Relaxed structures: IrPtCuAl

One point defect at a time was put into IrPtCuAl: Ir vacancy; Pt vacancy. The perfect cell has 32 atoms. Its lattice was held, and the atoms relaxed.

IrPtCuAl (F-43m), relaxed in BEEF-vdW (VASP):
{"group": "F-43m", "cell": {"a": 6.062}, "sites": [["Al", "4c", 0.25, 0.25, 0.25], ["Cu", "4d", 0.25, 0.25, 0.75], ["Ir", "4a", 0, 0, 0], ["Pt", "4b", 0, 0, 0.5]]}

A neutral Ir vacancy in IrPtCuAl (F-43m), 32-atom cell, relaxed in r2SCAN (our DFT code):
{"group": "F-43m", "cell": {"a": 11.971}, "sites": [["Al", "16e", 0.1229, 0.1229, 0.8771], ["Al", "16e", 0.1255, 0.1255, 0.3745], ["Cu", "16e", 0.1189, 0.1189, 0.1189], ["Cu", "16e", 0.1252, 0.1252, 0.6252], ["Ir", "4b", 0, 0, 0.5], ["Ir", "24g", 0.0007, 0.25, 0.25], ["Pt", "4c", 0.25, 0.25, 0.25], ["Pt", "4d", 0.25, 0.25, 0.75], ["Pt", "24f", 0, 0, 0.2509]]}

A neutral Ir vacancy in IrPtCuAl (F-43m), 32-atom cell, relaxed in PBEsol (our DFT code):
{"group": "F-43m", "cell": {"a": 11.937}, "sites": [["Al", "16e", 0.122, 0.122, 0.878], ["Al", "16e", 0.1257, 0.1257, 0.3743], ["Cu", "16e", 0.1188, 0.1188, 0.1188], ["Cu", "16e", 0.1254, 0.1254, 0.6254], ["Ir", "4b", 0, 0, 0.5], ["Ir", "24g", 0.0004, 0.25, 0.25], ["Pt", "4c", 0.25, 0.25, 0.25], ["Pt", "4d", 0.25, 0.25, 0.75], ["Pt", "24f", 0, 0, 0.2517]]}

A neutral Ir vacancy in IrPtCuAl (F-43m), 32-atom cell, relaxed in BEEF-vdW (VASP):
{"group": "F-43m", "cell": {"a": 12.124}, "sites": [["Al", "16e", 0.1238, 0.1238, 0.8762], ["Al", "16e", 0.1255, 0.1255, 0.3745], ["Cu", "16e", 0.1182, 0.1182, 0.1182], ["Cu", "16e", 0.1252, 0.1252, 0.6252], ["Ir", "4b", 0, 0, 0.5], ["Ir", "24g", 0.001, 0.25, 0.25], ["Pt", "4c", 0.25, 0.25, 0.25], ["Pt", "4d", 0.25, 0.25, 0.75], ["Pt", "24f", 0, 0, 0.2509]]}

A neutral Pt vacancy in IrPtCuAl (F-43m), 32-atom cell, relaxed in r2SCAN (our DFT code):
{"group": "F-43m", "cell": {"a": 11.971}, "sites": [["Al", "16e", 0.124, 0.124, 0.376], ["Al", "16e", 0.1298, 0.1298, 0.8702], ["Cu", "16e", 0.1242, 0.1242, 0.1242], ["Cu", "16e", 0.1338, 0.1338, 0.6338], ["Ir", "4a", 0, 0, 0], ["Ir", "4b", 0, 0, 0.5], ["Ir", "24g", 0.0023, 0.25, 0.25], ["Pt", "4c", 0.25, 0.25, 0.25], ["Pt", "24f", 0, 0, 0.2514]]}

A neutral Pt vacancy in IrPtCuAl (F-43m), 32-atom cell, relaxed in PBEsol (our DFT code):
{"group": "F-43m", "cell": {"a": 11.937}, "sites": [["Al", "16e", 0.1238, 0.1238, 0.3762], ["Al", "16e", 0.1309, 0.1309, 0.8691], ["Cu", "16e", 0.1241, 0.1241, 0.1241], ["Cu", "16e", 0.1334, 0.1334, 0.6334], ["Ir", "4a", 0, 0, 0], ["Ir", "4b", 0, 0, 0.5], ["Ir", "24g", 0.003, 0.25, 0.25], ["Pt", "4c", 0.25, 0.25, 0.25], ["Pt", "24f", 0, 0, 0.2509]]}

A neutral Pt vacancy in IrPtCuAl (F-43m), 32-atom cell, relaxed in BEEF-vdW (VASP):
{"group": "F-43m", "cell": {"a": 12.124}, "sites": [["Al", "16e", 0.124, 0.124, 0.376], ["Al", "16e", 0.1293, 0.1293, 0.8707], ["Cu", "16e", 0.1242, 0.1242, 0.1242], ["Cu", "16e", 0.1346, 0.1346, 0.6346], ["Ir", "4a", 0, 0, 0], ["Ir", "4b", 0, 0, 0.5], ["Ir", "24g", 0.0024, 0.25, 0.25], ["Pt", "4c", 0.25, 0.25, 0.25], ["Pt", "24f", 0, 0, 0.2518]]}
